Al8As3PSb4 (I-4m2)

This crystal was modelled from In2AsSb (P-4m2; itself made from InAs by substitution) by replacing In by Al, then replacing 25% of the As by P in an ordered pattern.

PBEsol: plane-wave DFT (VASP), gave the structure
HSE06: hybrid DFT (VASP), at the PBEsol geometry
PET-MAD-S 1.6: machine-learned potential, relaxed for itself

Computing times, on virtual CPUs of a shared server
Method | k-points | Work | Runs | Total CPU time
PBEsol (VASP) | 4×4×4 | 5 cells of 16 atoms, relaxed, some with phonons and elastic constants | 88 | 3.1 h
r2SCAN+D3(BJ) (VASP) | 4×4×4 | 5 cells of 16 atoms, relaxed | 29 | 65 min
HSE06 (VASP) | 2×2×2 | 5 cells of 16 atoms, fixed geometry | 5 | 20 min
PET-MAD-S 1.6 | n/a | 5 cells of 16 atoms, relaxed, some with phonons and elastic constants | 77 | 0.5 min
This crystal was computed as one of a series. A total includes any relaxation, mostly from another method's geometry, and further runs for band edges, spin states, other properties or references, whose cells and meshes can differ.

The formation energy's elemental references include orthorhombic P.

The crystal is tetragonal (I-4m2). Its primitive cell in POSCAR format:
Al8As3PSb4
1.0
8.3345 0 0
0 8.3345 0
4.1673 4.1673 5.9045
P As Al Sb
1 3 8 4
Direct
0 0 0
0.0007 0.5007 0.9985
0.4993 0.9993 0.0015
0.5 0.5 0
0.6353 0.3848 0.2305
0.6422 0.8868 0.2263
0.1342 0.3848 0.2305
0.1315 0.8868 0.2263
0.1132 0.8685 0.7737
0.1132 0.3578 0.7737
0.6152 0.8658 0.7695
0.6152 0.3647 0.7695
0.4997 0.9997 0.5
0.4997 0.5003 0.5
0.0003 0.9997 0.5
0.0003 0.5003 0.5

Band gap (eV): PBEsol gives 0.59, HSE06 gives 1.35
Formation energy (eV/atom): PBEsol gives −0.246, PET-MAD-S 1.6 gives −0.406
Volume per atom (Å³): PBEsol gives 25.63, PET-MAD-S 1.6 gives 25.77
Bulk modulus (GPa): PBEsol gives 63, PET-MAD-S 1.6 gives 59

In PBEsol the gap is direct in this ordered cell; the valence edge is mainly Sb p and As p.

At 0 K, PBEsol finds no imaginary vibration at the zone centre.